Relaxed structures: PbSi2Ge3

One point defect at a time was put into PbSi2Ge3: Ge-on-Pb antisite; Ge interstitial. The perfect cell has 24 atoms. Its lattice was held, and the atoms relaxed.

A neutral Ge-on-Pb antisite in PbSi2Ge3 (P3m1), 24-atom cell, relaxed in PBE (Quantum ESPRESSO):
{"group": "P3m1", "cell": {"a": 8.245, "c": 10.362}, "sites": [["Ge", "1a", 0, 0, 0.3314], ["Ge", "1a", 0, 0, 0.586], ["Ge", "1b", "1/3", "2/3", 0.2179], ["Ge", "1c", "2/3", "1/3", 0.9239], ["Ge", "3d", 0.0001, 0.5001, 0.608], ["Ge", "3d", 0.1649, 0.3297, 0.9127], ["Ge", "3d", 0.3137, 0.1568, 0.2298], ["Pb", "3d", 0.5004, 0.0007, 0.3384], ["Si", "1b", "1/3", "2/3", 0.9836], ["Si", "1c", "2/3", "1/3", 0.6839], ["Si", "3d", 0.1646, 0.3292, 0.6747], ["Si", "3d", 0.3294, 0.1647, 0.994]]}

A neutral Ge interstitial in PbSi2Ge3 (P3m1), 24-atom cell, relaxed in PBE (Quantum ESPRESSO):
25
Lattice="4.1226 -7.1406 0 -8.2452 0 0 0 0 -10.3618" pbc="T T T"
Si -2.132 -3.747 -10.335
Si -4.168 -0.138 -10.334
Si -0.036 -0.049 -10.21
Si 1.995 -3.707 -10.103
Ge -0.103 -2.489 -9.58
Ge -2.055 -6.095 -9.485
Ge -4.151 -2.501 -9.532
Ge 1.991 -6.099 -9.44
Si -2.047 -6.141 -7.062
Si -4.12 -2.554 -7.103
Si -0.016 -2.489 -7.123
Si 2.021 -6.137 -7.028
Ge -4.115 -4.98 -6.355
Ge -0.009 -4.882 -6.371
Ge -6.201 -1.376 -6.285
Ge -2.069 -1.351 -6.27
Pb -4.238 -3.03 -4.057
Ge -2.715 -5.725 -3.967
Pb 0.263 -4.995 -3.555
Pb -6.986 -1.555 -3.381
Pb -1.955 -0.926 -3.399
Ge -1.905 -3.664 -2.405
Ge -4.565 -0.302 -2.374
Ge -4.359 -6.218 -2.077
Ge -5.818 -4.184 -2.036
